Relaxed structures from a DFT study of interstitial W in GeO2 (P3121)

They can include metastable forms and reference structures, such as a clean host or a free molecule. Learned potentials proposed many of the starting structures, and made any amorphous part.

A periodic cell (Ge24O48W, charge +4), relaxed in r2SCAN:
73
Lattice="-4.9875 -8.6387 0 -9.9751 0 0 0 0 -11.3487" pbc="T T T"
Ge -6.16 -1.919 -11.313
O -4.368 -4.589 -11.066
O -9.196 -4.54 -10.952
O -1.731 -0.234 -10.944
O -6.762 -0.327 -10.81
O -8.838 -7.151 -9.877
O -13.658 -6.98 -9.897
O -11.335 -2.869 -9.867
O -6.265 -2.917 -9.848
Ge -7.754 -8.49 -9.562
Ge -5.215 -4.305 -9.553
Ge -12.828 -8.46 -9.545
Ge -10.008 -4.106 -9.482
O -3.667 -1.301 -9.066
O -6.249 -5.565 -8.904
O -11.111 -5.362 -8.922
O -9.014 -0.977 -8.941
Ge -2.742 -2.694 -8.531
O -3.885 -4.008 -8.375
O -6.753 -8.273 -8.125
O -11.742 -8.011 -8.074
O -8.951 -3.681 -8.146
Ge -6.101 -6.743 -7.609
Ge -8.733 -2.035 -7.57
Ge -11.218 -6.347 -7.524
O -1.654 -2.713 -7.173
O -6.978 -1.795 -7.154
O -4.467 -6.981 -7.006
O -9.819 -7.275 -6.753
W -5.872 -0.476 -6.522
O -7.079 -6.069 -6.267
O -4.547 -1.54 -6.261
Ge -5.85 -3.734 -6.2
O -12.086 -5.799 -6.126
O -9.426 -1.575 -6.044
Ge -1.15 -1.921 -5.666
Ge -3.723 -6.275 -5.579
Ge -8.638 -6.399 -5.537
O -9.38 -4.833 -5.315
O -1.917 -0.41 -5.231
O -4.527 -4.773 -5.079
O -6.648 -0.142 -4.974
O -6.454 -3.258 -4.533
O -11.331 -3.021 -4.316
O -8.834 -7.435 -4.158
O -13.848 -7.315 -4.183
Ge -10.294 -4.362 -3.85
Ge -2.783 -0.142 -3.705
Ge -12.82 -8.576 -3.544
Ge -5.52 -4.381 -3.541
O -11.293 -5.724 -3.357
O -3.847 -1.474 -3.307
O -8.792 -1.351 -3.252
O -6.423 -5.833 -3.194
O -9.234 -4.01 -2.481
O -6.72 -8.467 -2.322
O -4.356 -4.034 -2.298
O -11.73 -8.258 -2.231
Ge -11.067 -6.654 -1.874
Ge -8.642 -2.47 -1.881
Ge -6.148 -6.882 -1.789
Ge -3.727 -2.449 -1.847
O -4.442 -7.067 -1.367
O -9.401 -6.904 -1.384
O -6.97 -2.66 -1.358
O -2.058 -2.736 -1.327
O -11.905 -5.885 -0.525
O -4.499 -1.653 -0.477
O -6.902 -6.099 -0.394
O -9.478 -1.81 -0.45
Ge -3.618 -6.127 -0.118
Ge -1.212 -1.818 -0.117
Ge -8.61 -6.17 -0.005

A periodic cell (Ge24O48W, charge +2), relaxed in HSE06:
73
Lattice="-4.9875 -8.6387 0 -9.9751 0 0 0 0 -11.3487" pbc="T T T"
Ge -3.836 -6.43 -11.333
Ge -8.722 -6.063 -11.306
Ge -1.172 -1.997 -11.249
O -4.323 -4.763 -10.885
O -6.757 -0.366 -10.921
O -1.772 -0.394 -10.898
O -9.454 -4.597 -10.821
O -8.786 -7.267 -10.072
O -6.12 -2.822 -9.99
O -13.824 -7.424 -9.937
O -11.255 -2.897 -9.764
Ge -7.721 -8.543 -9.529
Ge -7.708 -0.069 -9.504
Ge -5.268 -4.205 -9.404
Ge -10.293 -4.267 -9.317
O -3.752 -1.235 -9.054
O -8.634 -1.451 -9.023
O -11.264 -5.637 -8.905
O -6.274 -5.499 -8.85
O -4.076 -3.868 -8.192
O -11.752 -8.266 -8.114
O -6.751 -8.147 -8.145
O -9.159 -3.986 -8.034
Ge -3.536 -2.294 -7.68
Ge -11.14 -6.743 -7.561
Ge -8.425 -2.463 -7.63
Ge -6.173 -6.635 -7.506
O -1.872 -2.479 -7.196
O -6.81 -2.773 -7.06
O -9.512 -7.02 -7.009
O -4.532 -6.902 -7.005
O -9.245 -1.702 -6.291
O -4.356 -1.72 -6.261
O -11.966 -6.062 -6.186
O -7.06 -6.184 -6.076
Ge -10.928 -1.768 -5.937
Ge -3.632 -6.254 -5.669
Ge -5.972 -2.026 -5.725
Ge -8.717 -6.384 -5.605
O -6.645 -0.476 -5.277
O -9.217 -4.773 -5.163
O -4.277 -4.736 -5.139
O -1.437 -0.402 -4.996
O -11.068 -2.831 -4.454
O -13.608 -7.298 -4.257
O -9.118 -7.345 -4.168
O -6.065 -2.906 -4.215
Ge -12.567 -8.629 -3.917
Ge -10.155 -4.204 -3.843
Ge -5.207 -4.338 -3.73
O -6.362 -5.59 -3.292
O -11.418 -5.255 -3.258
O -3.518 -1.259 -3.337
Ge -1.423 -1.139 -3.317
O -8.6 -1.156 -3.155
O -11.303 -8.007 -2.758
W -9.092 -8.412 -2.622
O -9.184 -3.789 -2.466
O -4.182 -4.223 -2.325
O -7.388 -7.905 -2.15
Ge -11.285 -6.383 -1.981
Ge -6.342 -6.488 -1.825
Ge -8.533 -2.308 -1.824
O -9.597 -6.566 -1.456
O -6.888 -2.532 -1.364
O -4.79 -7.053 -1.301
O -4.737 -0.569 -1.121
O -2.233 -2.874 -1.001
Ge -3.962 -3.215 -0.907
O -12.211 -6.123 -0.582
O -7.104 -5.71 -0.478
O -9.559 -1.726 -0.548
Ge -5.874 -1.792 -0.116

A periodic cell (Ge24O48W, charge +6), relaxed in DD-RSH-CAM:
73
Lattice="-4.9875 -8.6387 0 -9.9751 0 0 0 0 -11.3487" pbc="T T T"
Ge -8.75 -6.195 -11.24
Ge -6.253 -1.91 -11.22
O -1.966 -0.412 -10.969
O -4.576 -4.669 -10.811
O -9.366 -4.674 -10.665
O -6.895 -0.424 -10.733
O -13.912 -7.176 -10.021
O -8.731 -7.236 -9.849
O -10.927 -2.58 -9.785
O -6.58 -3.003 -9.686
Ge -2.889 -0.035 -9.589
Ge -12.805 -8.329 -9.492
Ge -5.321 -4.399 -9.314
Ge -10.288 -4.225 -9.326
O -3.853 -1.238 -8.886
O -8.739 -1.135 -8.84
O -6.38 -5.618 -8.724
O -11.326 -5.32 -8.585
O -6.409 -8.543 -8.41
Ge -7.741 -2.565 -8.363
O -11.776 -8.042 -8.184
O -4.266 -3.852 -8.103
O -9.284 -3.365 -8.127
Ge -10.494 -1.597 -8.136
Ge -6.102 -6.907 -7.619
Ge -3.532 -2.368 -7.615
Ge -11.156 -6.629 -7.439
O -1.823 -2.438 -7.377
O -4.468 -7.04 -7.154
O -9.525 -6.914 -7.048
O -6.838 -2.586 -6.976
O -9.753 -1.216 -6.48
O -6.992 -6.745 -6.181
O -4.248 -1.879 -6.138
O -12.039 -6.334 -5.987
Ge -13.706 -6.528 -5.691
Ge -8.616 -6.549 -5.647
Ge -5.861 -2.079 -5.622
O -9.039 -4.971 -5.11
O -6.468 -0.562 -5.062
O -4.335 -5.162 -4.93
W -10.053 -1.175 -4.764
O -13.874 -8.039 -4.64
O -1.617 -0.46 -4.533
O -10.452 -2.835 -4.374
O -8.936 -7.578 -4.299
O -6.16 -3.159 -4.343
Ge -9.953 -4.479 -3.771
Ge -7.441 -0.052 -3.789
Ge -5.321 -4.501 -3.682
Ge -3.029 -0.027 -3.397
O -8.627 -1.377 -3.348
O -6.476 -5.668 -3.19
O -11.225 -5.458 -3.211
O -3.88 -1.429 -2.983
O -11.877 -7.994 -2.381
O -9.086 -3.984 -2.378
O -4.388 -4.045 -2.301
O -7.016 -8.157 -2.133
Ge -6.358 -6.607 -1.759
Ge -11.247 -6.472 -1.808
Ge -8.628 -2.452 -1.842
Ge -3.802 -2.571 -1.68
O -4.706 -6.845 -1.364
O -9.677 -6.804 -1.201
O -7.048 -2.536 -1.243
O -2.17 -2.812 -1.149
O -9.639 -1.648 -0.732
O -12.196 -5.898 -0.502
O -7.151 -5.911 -0.408
O -4.61 -1.938 -0.268
Ge -3.863 -6.131 -0.07
Ge -1.234 -1.869 -0.096

A periodic cell (Ge24O48W, charge +5, atomic moments summing to 1 μB), relaxed in r2SCAN:
73
Lattice="-4.9875 -8.6387 0 -9.9751 0 0 0 0 -11.3487" pbc="T T T"
Ge -6.026 -2.035 -11.283
Ge -13.495 -6.298 -11.168
Ge -10.968 -2.043 -11.206
Ge -8.643 -6.32 -11.059
O -6.799 -0.496 -10.909
O -4.237 -4.746 -10.834
O -1.642 -0.464 -10.786
O -9.242 -4.788 -10.515
O -8.862 -7.611 -9.956
O -13.81 -7.443 -9.884
O -6.323 -3.099 -9.914
O -11.288 -3.027 -9.762
Ge -7.807 -0.194 -9.501
Ge -5.288 -4.435 -9.434
Ge -2.752 -0.257 -9.426
Ge -10.456 -4.472 -9.281
O -6.301 -5.868 -9.155
O -3.802 -1.585 -8.979
O -8.888 -1.523 -9.034
O -11.581 -5.72 -8.814
O -11.837 -8.506 -8.031
O -6.893 -8.394 -7.96
O -4.372 -4.14 -7.944
O -9.35 -4.094 -7.81
Ge -6.262 -6.792 -7.639
Ge -11.329 -6.916 -7.513
Ge -3.695 -2.562 -7.518
Ge -8.725 -2.356 -7.513
O -9.608 -6.875 -7.103
O -7.105 -2.771 -6.993
O -4.689 -7.093 -6.888
O -2.046 -2.793 -6.913
Ge -8.826 -5.414 -6.56
O -7.129 -5.788 -6.44
O -4.525 -1.744 -6.175
O -9.553 -1.607 -6.166
O -12.062 -6.258 -6.034
Ge -6.211 -1.907 -5.754
Ge -3.788 -6.215 -5.702
Ge -1.239 -1.865 -5.664
O -6.899 -0.344 -5.269
O -4.213 -4.614 -5.16
O -1.844 -0.257 -5.198
O -9.275 -4.53 -5.129
O -6.327 -2.834 -4.223
O -13.912 -7.342 -4.111
O -11.26 -2.754 -4.105
Ge -7.74 -8.611 -3.754
O -8.518 -6.958 -3.845
Ge -10.371 -4.22 -3.804
Ge -5.096 -3.973 -3.786
Ge -7.651 -0.067 -3.727
O -11.373 -5.5 -3.17
O -6.012 -5.488 -3.22
O -8.777 -1.268 -3.093
O -3.753 -1.188 -3.062
Ge -5.073 -6.999 -2.722
O -8.935 -4.116 -2.554
O -11.534 -8.212 -2.463
O -6.65 -7.811 -2.487
W -7.855 -5.884 -2.495
O -4.06 -3.862 -2.398
Ge -11.186 -6.619 -1.813
Ge -8.432 -2.451 -1.817
Ge -3.465 -2.346 -1.722
O -14.017 -7.044 -1.371
O -9.424 -6.634 -1.368
O -6.758 -2.742 -1.419
O -1.79 -2.662 -1.314
O -7.229 -5.836 -0.76
O -9.281 -2.022 -0.361
O -11.791 -6.069 -0.266
O -4.345 -1.718 -0.347

A periodic cell (Ge24O48W, charge +4), relaxed in r2SCAN:
73
Lattice="-4.9875 -8.6387 0 -9.9751 0 0 0 0 -11.3487" pbc="T T T"
Ge -6.148 -1.918 -11.31
O -4.396 -4.6 -11.082
O -9.183 -4.549 -10.947
O -1.715 -0.239 -10.949
O -6.755 -0.328 -10.809
O -8.844 -7.172 -9.883
O -13.651 -6.975 -9.899
O -11.326 -2.87 -9.864
O -6.26 -2.912 -9.844
Ge -7.749 -8.504 -9.572
Ge -5.219 -4.309 -9.557
Ge -12.821 -8.456 -9.546
Ge -9.996 -4.104 -9.483
O -3.656 -1.322 -9.085
O -9.009 -0.975 -8.95
O -6.253 -5.563 -8.897
O -11.108 -5.353 -8.916
Ge -2.732 -2.711 -8.542
O -3.874 -4.027 -8.391
O -6.757 -8.278 -8.13
O -11.751 -8.011 -8.065
O -8.942 -3.681 -8.145
Ge -6.117 -6.746 -7.606
Ge -8.731 -2.03 -7.578
Ge -11.241 -6.341 -7.526
O -1.664 -2.725 -7.172
O -6.977 -1.784 -7.158
O -4.486 -6.989 -6.994
O -9.841 -7.264 -6.747
W -5.88 -0.466 -6.513
O -7.096 -6.065 -6.27
Ge -5.85 -3.739 -6.195
O -4.533 -1.48 -6.244
O -12.113 -5.794 -6.128
O -9.424 -1.571 -6.052
Ge -1.149 -1.918 -5.676
Ge -3.747 -6.275 -5.567
Ge -8.655 -6.397 -5.539
O -9.388 -4.827 -5.313
O -1.908 -0.402 -5.237
O -4.555 -4.771 -5.08
O -6.672 -0.13 -4.98
O -6.45 -3.257 -4.524
O -11.323 -3.007 -4.314
O -8.84 -7.44 -4.163
O -13.861 -7.304 -4.165
Ge -10.296 -4.353 -3.845
Ge -2.78 -0.142 -3.714
Ge -12.826 -8.569 -3.538
Ge -5.524 -4.379 -3.522
O -11.294 -5.717 -3.359
O -3.837 -1.48 -3.314
O -6.431 -5.827 -3.177
O -8.792 -1.349 -3.241
O -9.219 -4.01 -2.485
O -6.717 -8.473 -2.328
O -4.336 -4.034 -2.303
O -11.732 -8.249 -2.229
Ge -11.069 -6.645 -1.874
Ge -8.626 -2.474 -1.878
Ge -6.144 -6.893 -1.785
Ge -3.713 -2.446 -1.849
O -4.437 -7.086 -1.367
O -9.401 -6.899 -1.391
O -6.95 -2.663 -1.363
O -2.046 -2.74 -1.325
O -11.91 -5.872 -0.531
O -4.489 -1.648 -0.482
O -6.9 -6.125 -0.384
O -9.461 -1.83 -0.44
Ge -3.621 -6.129 -0.125
Ge -1.198 -1.827 -0.113
Ge -8.609 -6.183 -0.004

A periodic cell (Ge24O48W, charge +3, net moment 1 μB), relaxed in DD-RSH-CAM:
73
Lattice="-4.9875 -8.6387 0 -9.9751 0 0 0 0 -11.3487" pbc="T T T"
Ge -1.245 -2.057 -11.294
O -9.122 -4.79 -10.954
O -4.381 -4.755 -10.921
O -6.927 -0.469 -10.798
O -1.905 -0.592 -10.729
O -8.803 -7.286 -10.074
O -13.718 -7.16 -10.009
O -6.152 -2.909 -9.952
O -11.027 -3.091 -9.832
Ge -5.511 -4.557 -9.679
Ge -7.841 -8.557 -9.487
Ge -12.812 -8.493 -9.469
Ge -9.75 -4.285 -9.485
O -6.431 -5.851 -9.096
O -4.044 -1.134 -8.996
O -8.887 -0.972 -8.73
O -10.937 -5.182 -8.525
O -8.615 -3.688 -8.362
O -11.57 -8.065 -8.325
O -4.845 -3.892 -8.178
O -6.907 -8.272 -8.092
Ge -2.08 -3.467 -8.094
W -5.227 -2.122 -8.116
Ge -6.209 -6.771 -7.615
Ge -11.056 -6.649 -7.499
Ge -8.764 -2.174 -7.513
O -10.757 -2.543 -7.206
O -4.575 -6.912 -7.123
O -6.929 -2.116 -7.127
O -9.491 -7.017 -6.968
O -4.696 -1.818 -6.365
O -12.113 -6.061 -6.301
O -7.02 -6.06 -6.29
O -8.99 -1.692 -5.85
Ge -3.741 -6.342 -5.713
Ge -8.569 -6.392 -5.638
Ge -10.677 -1.937 -5.513
Ge -6.199 -1.863 -5.46
O -4.292 -4.82 -5.161
O -1.636 -0.558 -5.184
O -9.249 -4.905 -5.138
O -6.65 -0.361 -4.86
O -8.619 -7.508 -4.351
O -13.829 -7.437 -4.396
O -11.139 -3.12 -4.385
O -6.351 -3.146 -4.377
Ge -10.218 -4.45 -3.797
Ge -5.285 -4.398 -3.826
Ge -2.63 -0.15 -3.82
Ge -12.833 -8.62 -3.662
O -11.275 -5.696 -3.296
O -6.265 -5.713 -3.328
O -3.625 -1.444 -3.297
O -8.826 -1.306 -3.169
O -6.668 -8.324 -2.463
O -9.302 -3.956 -2.431
O -4.393 -3.91 -2.44
O -11.937 -8.168 -2.273
Ge -6.104 -6.777 -1.993
Ge -11.186 -6.679 -1.891
Ge -8.753 -2.437 -1.875
Ge -3.723 -2.431 -1.895
O -9.554 -6.951 -1.435
O -4.488 -6.934 -1.435
O -7.159 -2.694 -1.283
O -2.212 -2.788 -1.14
O -4.664 -1.674 -0.654
O -6.977 -6.182 -0.623
O -11.998 -5.969 -0.541
O -9.628 -1.861 -0.502
Ge -8.608 -6.347 -0.162
Ge -3.657 -6.238 -0.117
Ge -6.256 -1.892 -0.094

A periodic cell (Ge24O48W, charge +5, atomic moments summing to 1 μB), relaxed in r2SCAN:
73
Lattice="-4.9875 -8.6387 0 -9.9751 0 0 0 0 -11.3487" pbc="T T T"
Ge -8.442 -6.388 -11.322
Ge -13.483 -6.292 -11.292
Ge -5.992 -1.996 -11.315
O -9.305 -4.919 -10.994
O -4.227 -4.756 -10.867
O -6.659 -0.431 -10.887
O -1.491 -0.429 -10.596
Ge -10.29 -1.712 -10.525
O -8.772 -7.56 -10.089
O -6.361 -3.151 -10.053
O -13.818 -7.472 -10.031
O -11.134 -3.143 -9.999
Ge -10.289 -4.628 -9.542
Ge -5.329 -4.479 -9.494
Ge -7.688 -0.056 -9.522
Ge -2.758 -0.167 -9.366
O -8.866 -1.497 -9.271
O -6.364 -5.846 -9.058
O -11.398 -5.873 -9.018
O -3.849 -1.495 -9.026
O -9.191 -4.208 -8.205
O -11.856 -8.448 -8.005
O -4.407 -4.092 -8.045
O -6.868 -8.409 -7.873
Ge -8.65 -2.615 -7.759
Ge -6.161 -6.804 -7.58
Ge -3.826 -2.508 -7.577
Ge -11.225 -6.851 -7.537
O -6.987 -2.645 -7.261
O -9.518 -7.066 -7.142
O -4.484 -7.014 -7.105
O -2.143 -2.785 -7.056
O -9.506 -1.701 -6.522
O -6.975 -6.099 -6.167
O -4.588 -1.692 -6.209
O -11.983 -6.091 -6.142
Ge -1.147 -1.948 -5.939
Ge -8.681 -6.239 -5.847
Ge -6.29 -1.888 -5.817
Ge -3.72 -6.21 -5.739
O -9.306 -4.64 -5.401
O -4.318 -4.605 -5.321
O -7.045 -0.378 -5.319
O -1.434 -0.54 -4.824
O -6.443 -2.886 -4.353
O -9.077 -7.078 -4.301
O -10.975 -2.85 -4.305
O -13.917 -7.19 -4.249
Ge -5.341 -4.194 -3.961
Ge -12.851 -8.518 -3.865
Ge -10.087 -4.372 -3.862
O -6.326 -5.509 -3.309
O -11.295 -5.464 -3.209
O -9.029 -1.175 -3.174
O -3.418 -1.055 -3.158
W -1.162 -1.181 -3.099
Ge -8.477 -7.92 -2.949
O -11.66 -8.248 -2.574
O -4.245 -3.868 -2.577
O -9.018 -3.966 -2.514
O -6.709 -7.994 -2.409
Ge -11.169 -6.674 -1.95
Ge -5.863 -6.416 -1.899
Ge -8.438 -2.441 -1.896
Ge -3.634 -2.406 -1.908
O -1.817 -2.332 -1.807
O -9.347 -7.092 -1.559
O -4.244 -6.871 -1.472
O -6.756 -2.526 -1.499
O -9.455 -1.601 -0.715
O -6.835 -5.98 -0.505
O -4.311 -1.71 -0.472
O -11.778 -6.132 -0.411

A periodic cell (Ge24O48W, charge +5, atomic moments summing to 1 μB), relaxed in r2SCAN:
73
Lattice="-4.9875 -8.6387 0 -9.9751 0 0 0 0 -11.3487" pbc="T T T"
O -9.395 -4.627 -10.936
O -4.313 -4.587 -10.877
O -1.761 -0.27 -10.844
O -6.634 -0.349 -10.634
O -8.816 -7.112 -9.878
O -13.772 -7.114 -9.849
O -11.443 -3.001 -9.79
Ge -12.857 -8.528 -9.452
O -6.099 -2.738 -9.541
Ge -7.612 -8.286 -9.45
Ge -10.17 -4.37 -9.398
Ge -5.254 -4.349 -9.44
O -3.569 -1.167 -8.939
O -11.288 -5.581 -8.773
O -6.214 -5.611 -8.771
O -8.9 -1.155 -8.835
Ge -2.619 -2.662 -8.4
O -11.465 -8.407 -8.175
O -4.193 -3.485 -8.19
W -5.43 -1.597 -8.249
O -9.058 -3.875 -8.139
O -6.595 -8.235 -8.04
Ge -10.927 -6.75 -7.483
Ge -8.718 -2.283 -7.486
Ge -5.949 -6.724 -7.388
O -9.244 -7.007 -7.101
O -4.267 -7.026 -6.995
O -11.566 -2.76 -7.047
O -6.956 -2.289 -7.043
O -4.738 -1.511 -6.523
O -11.768 -6.292 -6.029
O -6.818 -6.043 -6.028
O -9.341 -1.741 -5.947
Ge -8.506 -6.325 -5.61
Ge -13.454 -6.391 -5.532
Ge -11.038 -1.999 -5.501
Ge -6.101 -1.968 -5.409
O -9.257 -4.781 -5.206
O -1.794 -0.45 -5.181
O -4.158 -4.819 -5.14
O -6.696 -0.444 -4.827
O -6.329 -3.25 -4.293
O -8.819 -7.39 -4.245
O -11.336 -3.138 -4.206
O -13.762 -7.374 -4.088
Ge -5.246 -4.567 -3.773
Ge -10.295 -4.507 -3.811
Ge -2.812 -0.099 -3.769
Ge -7.915 -0.161 -3.59
O -3.849 -1.513 -3.475
O -11.36 -5.854 -3.344
O -6.326 -5.865 -3.306
O -9.023 -1.426 -3.144
O -6.866 -8.435 -2.292
O -9.36 -4.171 -2.33
O -4.357 -4.082 -2.323
O -11.827 -8.427 -2.078
Ge -3.754 -2.473 -1.983
Ge -6.201 -6.855 -1.856
Ge -11.167 -6.687 -1.827
Ge -8.839 -2.587 -1.807
O -9.538 -7.065 -1.318
O -4.536 -7.083 -1.296
O -2.161 -2.738 -1.26
O -7.13 -2.576 -1.35
O -4.616 -1.509 -0.752
Ge -6.313 -1.129 -0.824
O -12.008 -5.985 -0.462
O -6.993 -6.039 -0.483
O -9.583 -1.879 -0.355
Ge -8.683 -6.184 -0.058
Ge -3.721 -6.186 -0.034
Ge -1.312 -1.866 -0.028
